Relaxed structures: InGaAlAs3

The outermost plane of As on both faces of a (11-20) film of InGaAlAs3 was replaced by N, P or Sb. The film has 24 atoms in its cell. They relaxed, at the in-plane lattice that an earlier step gave it.

A (11-20) film of InGaAlAs3, about 8 Å thick (on the ordered crystal's own axes), relaxed in LDA (VASP):
24
Lattice="9.999 0 0 0 7.0498 0 0 0 19.1099" pbc="T T F"
As 4.321 5.811 6.041
As 0.651 1.181 6.34
As 7.498 3.522 6.337
In 3.185 0.925 6.878
Al 6.537 5.65 7.022
Ga 9.775 3.314 7.076
In 3.44 4.833 8.316
Al 6.806 2.478 8.439
Ga 0.023 0.131 8.46
As 7.565 0.125 8.608
As 4.367 2.433 8.59
As 0.827 4.846 8.603
As 0.827 1.322 10.507
As 7.565 3.649 10.501
As 4.367 5.958 10.519
Ga 0.023 3.656 10.65
Al 6.806 6.003 10.671
In 3.44 1.308 10.794
Ga 9.775 6.839 12.034
Al 6.537 2.125 12.088
In 3.185 4.45 12.232
As 0.651 4.706 12.77
As 7.498 7.047 12.772
As 4.321 2.286 13.069

A (11-20) film of InGaAlAs3, about 8 Å thick (on the ordered crystal's own axes), with N for the outermost As, relaxed in LDA (VASP):
24
Lattice="9.999 0 0 0 7.0498 0 0 0 19.9973" pbc="T T F"
As 0.714 1.104 6.798
As 7.407 3.611 6.807
In 3.288 0.691 7.374
N 4.479 6.025 7.409
Ga 9.75 3.309 7.463
Al 6.25 5.71 7.574
In 3.469 4.805 8.829
Ga 0.018 0.09 8.914
As 4.391 2.408 8.929
Al 6.827 2.52 8.915
As 7.561 0.161 9.007
As 0.84 4.814 9.016
As 0.84 1.29 10.981
As 7.561 3.685 10.99
Ga 0.018 3.615 11.083
As 4.391 5.933 11.069
Al 6.827 6.045 11.083
In 3.469 1.281 11.168
Al 6.25 2.185 12.424
Ga 9.75 6.834 12.534
N 4.479 2.5 12.588
In 3.288 4.216 12.623
As 7.407 0.086 13.191
As 0.714 4.629 13.199

A (11-20) film of InGaAlAs3, about 8 Å thick (on the ordered crystal's own axes), with P for the outermost As, relaxed in LDA (VASP):
24
Lattice="9.999 0 0 0 7.0498 0 0 0 19.9973" pbc="T T F"
P 4.337 5.836 6.622
As 0.663 1.173 6.785
As 7.487 3.536 6.784
In 3.2 0.895 7.331
Ga 9.773 3.314 7.51
Al 6.497 5.657 7.483
In 3.441 4.826 8.766
Ga 0.023 0.125 8.904
Al 6.809 2.486 8.886
As 7.565 0.132 9.046
As 4.371 2.429 9.025
As 0.828 4.841 9.042
As 0.828 1.316 10.955
As 7.565 3.656 10.952
As 4.371 5.954 10.972
Ga 0.023 3.65 11.093
Al 6.809 6.011 11.111
In 3.441 1.301 11.231
Al 6.497 2.132 12.514
Ga 9.773 6.839 12.487
In 3.2 4.42 12.666
As 7.487 0.012 13.213
As 0.663 4.698 13.212
P 4.337 2.311 13.375

A (11-20) film of InGaAlAs3, about 8 Å thick (on the ordered crystal's own axes), with Sb for the outermost As, relaxed in LDA (VASP):
24
Lattice="9.999 0 0 0 7.0498 0 0 0 19.9973" pbc="T T F"
Sb 4.294 5.794 6.219
As 0.629 1.192 6.787
As 7.513 3.486 6.781
In 3.157 1 7.305
Al 6.623 5.636 7.427
Ga 9.772 3.306 7.544
In 3.436 4.842 8.727
Ga 0.024 0.136 8.909
Al 6.796 2.457 8.882
As 0.826 4.851 9.05
As 7.567 0.107 9.062
As 4.357 2.442 9.066
As 0.826 1.326 10.948
As 7.567 3.632 10.935
As 4.357 5.967 10.931
Ga 0.024 3.661 11.089
Al 6.796 5.982 11.116
In 3.436 1.317 11.27
Ga 9.772 6.831 12.453
Al 6.623 2.111 12.57
In 3.157 4.525 12.692
As 0.629 4.717 13.21
As 7.513 7.01 13.216
Sb 4.294 2.269 13.779
